Mg2Cd2Hg4Te7Se (I4mm)

This crystal was derived from MgCdHg2S4 (P4mm; itself made from CdS by substitution) by replacing S by Te, then replacing 12.5% of the Te by Se in an ordered pattern.

r2SCAN: meta-GGA DFT (VASP), gave the structure
PBEsol: plane-wave DFT (VASP), relaxed for itself
PET-OMat-S: machine-learned potential, relaxed for itself

Computing times, on virtual CPUs of a shared AMD EPYC server
Method | k-points | One run
r2SCAN (VASP) | 5×5×5 | 4.4 min on 6 CPUs
PBEsol (VASP) | 5×5×5 | 4.6 min on 2 CPUs
mBEEF (VASP) | 5×5×5 | 12 min on 2 CPUs
PET-OMat-S | n/a | under 1 s on 1 CPU
One run is the wall time to compute the 16-atom cell from scratch, at fixed geometry with those k-points, plus any analysis of its bands, orbitals and charges, which differs between methods.

A machine-learned potential finds that this structure, once disturbed, distorts and gains at least 6 meV per atom. The density of states is a broadened average over interpolated bands, and can be 20% or more from the value at the Fermi level itself.

Property | Method and value
Formation energy (eV/atom) | r2SCAN gives −0.357, PBEsol gives −0.289, PET-OMat-S gives −0.275
Volume per atom (Å³) | r2SCAN gives 27.57, PBEsol gives 26.45, PET-OMat-S gives 28.15
Bulk modulus (GPa) | PET-OMat-S gives 42
Density of states within 0.4 eV of E_F (states/eV per atom) | r2SCAN gives 0.42, PBEsol gives 0.43

It has no band gap in r2SCAN, and the states at the Fermi level are mainly Te p.

At 0 K, PET-OMat-S finds it unstable, with imaginary vibration in a supercell of 64 atoms (down to 80i cm⁻¹).

The crystal is tetragonal (I4mm). Its primitive cell in extended XYZ format, in Å:
16
Lattice="-4.2046 4.2046 0 -4.2046 -4.2046 0 4.2046 0 12.4761" pbc="T T T"
Mg 0 0 0.038
Mg 0 0 12.253
Se 0 0 9.548
Te -4.205 0 9.557
Te -2.102 -2.102 6.206
Te -2.102 2.102 6.206
Te 0 0 2.946
Te -4.205 0 2.828
Te -2.102 -2.102 0.007
Te -2.102 2.102 0.007
Cd -2.102 -2.102 3.128
Cd -2.102 2.102 3.128
Hg -2.102 -2.102 9.438
Hg -2.102 2.102 9.438
Hg 0 0 6.443
Hg -4.205 0 6.162